Relaxed structures: PbHfO3

In PbHfO3, every Pb atom was replaced by Ge or Sn. Each began in the structure of PbHfO3, and the atoms and the lattice relaxed within its symmetry.

PbHfO3 (R3m), relaxed in LDA (GPAW):
{"group": "R3m", "cell": {"a": 5.781, "c": 7.175}, "sites": [["Hf", "3a", 0, 0, 0.4521], ["O", "9b", 0.0175, 0.5088, 0.9211], ["Pb", "3a", 0, 0, 0.0017]]}

PbHfO3 (R3m), relaxed in LAK (VASP):
{"group": "R3m", "cell": {"a": 5.872, "c": 7.303}, "sites": [["Hf", "3a", 0, 0, 0.4516], ["O", "9b", 0.0141, 0.507, 0.9215], ["Pb", "3a", 0, 0, 0.0009]]}

GeHfO3 (R3m), relaxed in LAK (VASP):
{"group": "R3m", "cell": {"a": 5.795, "c": 7.344}, "sites": [["Ge", "3a", 0, 0, 0.0579], ["Hf", "3a", 0, 0, 0.4541], ["O", "9b", 0.031, 0.5155, 0.9017]]}

SnHfO3 (R3m), relaxed in LDA (GPAW):
{"group": "R3m", "cell": {"a": 5.794, "c": 7.111}, "sites": [["Hf", "3a", 0, 0, 0.4573], ["O", "9b", 0.0265, 0.5132, 0.9121], ["Sn", "3a", 0, 0, 0.0233]]}

SnHfO3 (R3m), relaxed in LAK (VASP):
{"group": "R3m", "cell": {"a": 5.888, "c": 7.296}, "sites": [["Hf", "3a", 0, 0, 0.4567], ["O", "9b", 0.0233, 0.5116, 0.9108], ["Sn", "3a", 0, 0, 0.0279]]}
